Relaxed structures: GeSb2S4

In GeSb2S4, every Sb atom was replaced by Sc, Ga or Y. Each began in the structure of GeSb2S4, and the atoms and the lattice relaxed within its symmetry.

GeY2S4 (I-4m2), held on the lattice of GeSb2S4, relaxed in PBEsol (Quantum ESPRESSO):
{"group": "I-4m2", "cell": {"a": 5.416, "c": 10.706}, "sites": [["Ge", "2a", 0, 0, 0], ["S", "4e", 0, 0, 0.2512], ["S", "4f", 0, 0.5, 0.0001], ["Y", "2b", 0, 0, 0.5], ["Y", "2d", 0, 0.5, 0.75]]}
